Relaxed structures: HfSn2GeO8

One point defect at a time was put into HfSn2GeO8: O vacancy (site 3 of 4); H interstitial. The perfect cell has 24 atoms. Its lattice was held, and the atoms relaxed.

A neutral O vacancy (site 3 of 4) in HfSn2GeO8 (Cmm2), 24-atom cell, relaxed in PBE (VASP):
23
Lattice="0 -6.7056 0 -6.7421 0 0 3.371 3.3528 -6.3237" pbc="T T T"
O -3.276 -1.416 -6.307
O -3.276 1.416 -6.307
Ge 3.205 -3.353 -6.203
O -2.131 -3.353 -4.884
Hf -0.029 -3.353 -4.854
O 1.333 0 -4.884
O 2.058 -3.353 -4.79
Hf -3.291 0 -4.765
O -1.215 0 -4.844
O 0.025 -4.636 -3.175
O 0.025 -2.07 -3.175
O -3.309 -1.306 -3.173
Sn 0.038 0 -3.176
O -3.309 1.306 -3.173
Sn -3.336 -3.353 -3.124
Sn -4.016 0 -1.601
O -4.629 -3.353 -1.482
O -2.069 -3.353 -1.462
Sn 0.006 -3.353 -1.543
O -1.059 0 -1.447
O -3.382 -5.306 -0.016
Ge -3.334 -3.353 -0.001
O -3.382 -1.399 -0.016

A neutral H interstitial in HfSn2GeO8 (Cmm2), 24-atom cell, relaxed in PBE (VASP):
25
Lattice="0 -6.7056 0 -6.7421 0 0 3.371 3.3528 -6.3237" pbc="T T T"
Ge 3.279 -3.145 -6.319
O 0.023 -1.871 -6.287
O 3.226 -1.284 -6.305
Ge -0.028 0.041 -6.321
O -3.107 1.51 -6.294
O -0.263 1.996 -6.295
O 2.031 -3.36 -4.889
O -2.164 -3.159 -4.862
O -1.34 -0.009 -4.861
O 1.256 0.163 -4.886
Hf -0.069 -3.273 -4.795
Hf -3.426 -0.014 -4.705
O -0.14 -4.601 -3.215
Sn -3.427 -3.31 -3.165
O 0.019 -1.992 -3.181
Sn -0.055 0.057 -3.171
O -3.35 1.353 -3.17
O -3.5 -1.246 -3.134
Sn -0.056 -3.34 -1.597
O -4.7 -3.365 -1.485
O -2.137 -3.197 -1.466
O -1.332 -0.008 -1.452
Sn -3.435 0.087 -1.519
O -5.538 0.174 -1.474
H -5.48 -1.736 -0.009
